Relaxed structures: LuBO3

In LuBO3, every B atom was replaced by P, As or In. Each began in the structure of LuBO3, and the atoms and the lattice relaxed within its symmetry.

LuPO3 (R-3c), unstable to distortion according to a learned potential, relaxed in PBEsol (VASP):
{"group": "R-3c", "cell": {"a": 5.481, "c": 14.659}, "sites": [["Lu", "6b", 0, 0, 0], ["O", "18e", 0, 0.311, 0.75], ["P", "6a", 0, 0, 0.25]]}

LuAsO3 (R-3c), unstable to distortion according to a learned potential, relaxed in PBEsol (VASP):
{"group": "R-3c", "cell": {"a": 5.642, "c": 14.787}, "sites": [["As", "6a", 0, 0, 0.25], ["Lu", "6b", 0, 0, 0], ["O", "18e", 0, 0.3468, 0.75]]}

LuInO3 (R-3c), unstable to distortion according to a learned potential, relaxed in r2SCAN (VASP):
{"group": "R-3c", "cell": {"a": 5.703, "c": 14.831}, "sites": [["In", "6a", 0, 0, 0.25], ["Lu", "6b", 0, 0, 0], ["O", "18e", 0, 0.3563, 0.75]]}

LuInO3 (R-3c), unstable to distortion according to a learned potential, relaxed in PBEsol (VASP):
{"group": "R-3c", "cell": {"a": 5.688, "c": 14.743}, "sites": [["In", "6a", 0, 0, 0.25], ["Lu", "6b", 0, 0, 0], ["O", "18e", 0, 0.3573, 0.75]]}

LuPO3 (R-3c), held on the lattice of LuBO3, relaxed in r2SCAN (VASP):
{"group": "R-3c", "cell": {"a": 4.928, "c": 16.18}, "sites": [["Lu", "6b", 0, 0, 0], ["O", "18e", 0, 0.3257, 0.25], ["P", "6a", 0, 0, 0.25]]}

LuPO3 (R-3c), held on the lattice of LuBO3, relaxed in PBEsol (VASP):
{"group": "R-3c", "cell": {"a": 4.921, "c": 16.079}, "sites": [["Lu", "6b", 0, 0, 0], ["O", "18e", 0, 0.3293, 0.75], ["P", "6a", 0, 0, 0.25]]}
